Relaxed structures: ScAlN2

In ScAlN2, one Al atom in 9 (site 1 of 2) was replaced by Si or Ge. All runs used one cell of 36 atoms, in which the atoms and the lattice relaxed.

ScAlN2 (Cm), relaxed in r2SCAN (VASP):
{"group": "Cm", "cell": {"a": 5.851, "b": 10.08, "c": 4.93, "beta": 90.04}, "sites": [["Al", "2a", 0.4923, 0.5, 0.4954], ["Al", "4b", 0.3357, 0.3375, 0.9949], ["N", "2a", 0.3094, 0, 0.4152], ["N", "2a", 0.4681, 0.5, 0.8772], ["N", "4b", 0.013, 0.3199, 0.9142], ["N", "4b", 0.348, 0.3467, 0.3754], ["Sc", "2a", 0.3216, 0, 0.9738], ["Sc", "4b", 0.0076, 0.3288, 0.4748]]}

Si substituting for Al (site 1 of 2) in ScAlN2 (Cm), 1 in 9, relaxed in r2SCAN (VASP):
36
Lattice="-5.0742 2.9477 4.7831 5.0742 2.9477 4.7831 0 5.8915 -4.7806" pbc="T T T"
Sc -0.059 3.882 -2.589
Sc -1.648 6.836 -2.574
Al 1.691 6.923 -2.449
N 1.691 7.059 -0.581
N -0.151 3.837 -0.386
N -1.528 6.784 -0.361
Sc 1.691 4.988 -0.258
Sc -3.383 7.921 -0.2
Al 0.063 7.825 -0.06
Al 3.319 7.825 -0.06
Al 0.035 1.95 -0.034
Al -1.716 4.898 -0.047
N 0.133 1.898 1.845
N -1.844 4.816 1.827
N 0.246 7.714 1.848
N 3.137 7.714 1.848
N 1.691 5.182 2.089
N -3.383 7.991 2.059
Sc -0.046 3.913 2.221
Sc 3.429 3.913 2.221
Sc -1.632 6.83 2.194
Sc -0.043 9.784 2.209
Al -3.383 3.97 2.394
Si 1.691 6.924 2.397
N 1.691 7.103 4.15
N -3.383 4.121 4.261
N -0.139 3.829 4.431
N 3.522 3.829 4.431
N -1.54 6.785 4.397
N -0.163 9.732 4.422
Sc 1.691 4.98 4.598
Al -1.727 4.898 4.749
Al 0.024 7.846 4.736
N -1.825 4.846 6.628
N 0.153 7.763 6.61
N 1.691 5.055 6.841

Si substituting for Al (site 1 of 2) in ScAlN2 (Cm), 1 in 9, relaxed in PBE (VASP):
36
Lattice="-5.1016 2.9613 4.8107 5.1016 2.9613 4.8107 0 5.9172 -4.8073" pbc="T T T"
Sc -0.057 3.9 -2.599
Sc -1.658 6.868 -2.582
Al 1.701 6.949 -2.466
N 1.701 7.08 -0.581
N -0.144 3.86 -0.397
N -1.544 6.82 -0.368
Sc 1.701 5.007 -0.252
Sc -3.401 7.954 -0.194
Al -1.722 4.921 -0.05
Al 0.062 7.86 -0.06
Al 3.339 7.86 -0.06
Al 0.033 1.962 -0.035
N -1.848 4.839 1.84
N 0.128 1.911 1.859
N 0.242 7.751 1.864
N 3.159 7.751 1.864
N 1.701 5.197 2.093
N -3.401 8.018 2.059
Sc -0.045 3.933 2.242
Sc 3.446 3.933 2.242
Sc -1.644 6.862 2.212
Sc -0.042 9.83 2.229
Al -3.401 3.985 2.405
Si 1.701 6.95 2.408
N 1.701 7.125 4.176
N -3.401 4.133 4.289
N -1.557 6.821 4.413
N -0.156 9.782 4.443
N -0.132 3.852 4.452
N 3.533 3.852 4.452
Sc 1.701 4.999 4.633
Al -1.733 4.923 4.776
Al 0.022 7.882 4.761
N -1.828 4.872 6.67
N 0.147 7.8 6.651
N 1.701 5.069 6.874

Ge substituting for Al (site 1 of 2) in ScAlN2 (Cm), 1 in 9, relaxed in r2SCAN (VASP):
36
Lattice="-5.0912 2.9558 4.815 5.0912 2.9558 4.815 0 5.906 -4.8116" pbc="T T T"
Sc -0.039 3.894 -2.593
Sc -1.645 6.869 -2.582
Al 1.697 6.94 -2.446
N 1.697 7.081 -0.568
N -0.155 3.845 -0.393
N -1.54 6.799 -0.376
Sc 1.697 4.988 -0.249
Sc -3.394 7.946 -0.203
Al 0.047 7.854 -0.071
Al 3.348 7.854 -0.071
Al 0.04 1.955 -0.033
Al -1.712 4.915 -0.027
N -1.849 4.833 1.843
N 0.172 7.778 1.829
N 3.222 7.778 1.829
N 0.142 1.898 1.851
N 1.697 5.096 2.062
N -3.394 8.018 2.075
Sc -0.059 3.908 2.245
Sc 3.453 3.908 2.245
Sc -1.658 6.85 2.222
Sc -0.052 9.825 2.233
Al -3.394 3.984 2.403
Ge 1.697 6.934 2.395
N -3.394 4.136 4.276
N 1.697 7.111 4.253
N -0.149 3.846 4.448
N 3.543 3.846 4.448
N -1.542 6.801 4.422
N -0.157 9.755 4.439
Sc 1.697 4.975 4.647
Al -1.737 4.911 4.782
Al 0.015 7.871 4.788
N -1.839 4.854 6.666
N 0.151 7.788 6.658
N 1.697 5.07 6.883

Ge substituting for Al (site 1 of 2) in ScAlN2 (Cm), 1 in 9, relaxed in PBE (VASP):
36
Lattice="-5.1152 2.9676 4.8532 5.1152 2.9676 4.8532 0 5.9292 -4.8495" pbc="T T T"
Sc -0.037 3.911 -2.603
Sc -1.654 6.899 -2.591
Al 1.705 6.964 -2.468
N 1.705 7.1 -0.572
N -0.147 3.867 -0.407
N -1.557 6.833 -0.388
Sc 1.705 5.005 -0.24
Sc -3.41 7.975 -0.191
Al 0.044 7.886 -0.071
Al 3.366 7.886 -0.071
Al 0.038 1.965 -0.033
Al -1.718 4.936 -0.027
N 0.165 7.812 1.844
N 3.245 7.812 1.844
N 0.136 1.909 1.866
N -1.851 4.853 1.858
N 1.705 5.107 2.064
N -3.41 8.041 2.081
Sc -0.057 3.925 2.274
Sc 3.467 3.925 2.274
Sc -1.668 6.878 2.25
Sc -0.051 9.867 2.263
Al -3.41 3.995 2.42
Ge 1.705 6.958 2.411
N -3.41 4.144 4.311
N 1.705 7.129 4.288
N -1.558 6.834 4.446
N -0.141 3.867 4.474
N 3.551 3.867 4.474
N -0.149 9.8 4.465
Sc 1.705 4.99 4.698
Al -1.743 4.932 4.82
Al 0.013 7.904 4.826
N -1.841 4.876 6.719
N 0.146 7.821 6.712
N 1.705 5.082 6.925
